Relaxed structures: GaAl2PSb2

In GaAl2PSb2, a fraction x of the Ga atoms was replaced by In. Every composition used one cell of 12 atoms with 2 of these sites, and the atoms and the lattice relaxed.

GaAl2PSb2 (Imm2), relaxed in HSE06 (our DFT code):
{"group": "Imm2", "cell": {"a": 4.191, "b": 12.569, "c": 5.925}, "sites": [["Al", "4d", 0, 0.3474, 0.9834], ["Ga", "2a", 0, 0, 0.0305], ["P", "2b", 0, 0.5, 0.7479], ["Sb", "4d", 0, 0.165, 0.7525]]}

GaAl2PSb2 (Imm2), relaxed in r2SCAN (our DFT code):
{"group": "Imm2", "cell": {"a": 4.194, "b": 12.578, "c": 5.924}, "sites": [["Al", "4d", 0, 0.3476, 0.9833], ["Ga", "2a", 0, 0, 0.0304], ["P", "2b", 0, 0.5, 0.7475], ["Sb", "4d", 0, 0.1648, 0.7528]]}

GaAl2PSb2 (Imm2), relaxed in r2SCAN+D3(BJ)-ATM+SOC (our DFT code):
{"group": "Imm2", "cell": {"a": 4.176, "b": 12.528, "c": 5.902}, "sites": [["Al", "4d", 0, 0.3476, 0.9833], ["Ga", "2a", 0, 0, 0.0306], ["P", "2b", 0, 0.5, 0.7471], ["Sb", "4d", 0, 0.1648, 0.753]]}

InGaAl4P2Sb4 (Cm), relaxed in PBEsol (our DFT code):
{"group": "Cm", "cell": {"a": 7.32, "b": 12.654, "c": 7.319, "beta": 109.21}, "sites": [["Al", "4b", 0.4906, 0.3451, 0.5077], ["Al", "4b", 0.4935, 0.1514, 0.008], ["Ga", "2a", 0.0159, 0.5, 0.4845], ["In", "2a", 0.0158, 0, 0.9843], ["P", "2a", 0.367, 0.5, 0.6088], ["P", "2a", 0.3903, 0, 0.1344], ["Sb", "4b", 0.3712, 0.3267, 0.1279], ["Sb", "4b", 0.3752, 0.1633, 0.6253]]}

InGaAl4P2Sb4 (Cm), relaxed in r2SCAN+D3(BJ)-ATM+SOC (our DFT code):
{"group": "Cm", "cell": {"a": 7.316, "b": 12.647, "c": 7.316, "beta": 109.2}, "sites": [["Al", "4b", 0.0065, 0.3483, 0.9918], ["Al", "4b", 0.0095, 0.1551, 0.4924], ["Ga", "2a", 0.4842, 0, 0.5154], ["In", "2a", 0.4842, 0.5, 0.0157], ["P", "2a", 0.1089, 0.5, 0.866], ["P", "2a", 0.1327, 0, 0.3919], ["Sb", "4b", 0.1249, 0.3366, 0.3744], ["Sb", "4b", 0.1291, 0.1733, 0.8719]]}

InGaAl4P2Sb4 (Cm), relaxed in MS-PBEl (VASP):
{"group": "Cm", "cell": {"a": 7.382, "b": 12.766, "c": 7.389, "beta": 109.08}, "sites": [["Al", "4b", 0.0062, 0.3486, 0.9918], ["Al", "4b", 0.0098, 0.1546, 0.4928], ["Ga", "2a", 0.4857, 0, 0.5146], ["In", "2a", 0.4841, 0.5, 0.0151], ["P", "2a", 0.1085, 0.5, 0.8663], ["P", "2a", 0.1325, 0, 0.3917], ["Sb", "4b", 0.1252, 0.3364, 0.3744], ["Sb", "4b", 0.1284, 0.173, 0.8723]]}

InAl2PSb2 (Imm2), relaxed in HSE06 (our DFT code):
{"group": "Imm2", "cell": {"a": 4.302, "b": 12.783, "c": 6.069}, "sites": [["Al", "4d", 0, 0.1548, 0.9851], ["In", "2b", 0, 0.5, 0.0307], ["P", "2a", 0, 0, 0.7702], ["Sb", "4d", 0, 0.3282, 0.7395]]}

InAl2PSb2 (Imm2), relaxed in PBEsol (our DFT code):
{"group": "Imm2", "cell": {"a": 4.292, "b": 12.755, "c": 6.049}, "sites": [["Al", "4d", 0, 0.1544, 0.0148], ["In", "2b", 0, 0.5, 0.9692], ["P", "2a", 0, 0, 0.231], ["Sb", "4d", 0, 0.3282, 0.2601]]}

InAl2PSb2 (Imm2), relaxed in r2SCAN+D3(BJ)-ATM+SOC (our DFT code):
{"group": "Imm2", "cell": {"a": 4.29, "b": 12.75, "c": 6.05}, "sites": [["Al", "4d", 0, 0.1546, 0.9851], ["In", "2b", 0, 0.5, 0.0306], ["P", "2a", 0, 0, 0.7704], ["Sb", "4d", 0, 0.3281, 0.7394]]}

InAl2PSb2 (started in Imm2), relaxed in MS-PBEl (VASP):
{"group": "Cm", "cell": {"a": 7.485, "b": 12.863, "c": 4.337, "beta": 125.4}, "sites": [["Al", "4b", 0.0154, 0.3456, 0.0159], ["In", "2a", 0.4692, 0.5, 0.9679], ["P", "2a", 0.2294, 0.5, 0.2287], ["Sb", "4b", 0.2603, 0.1714, 0.2608]]}
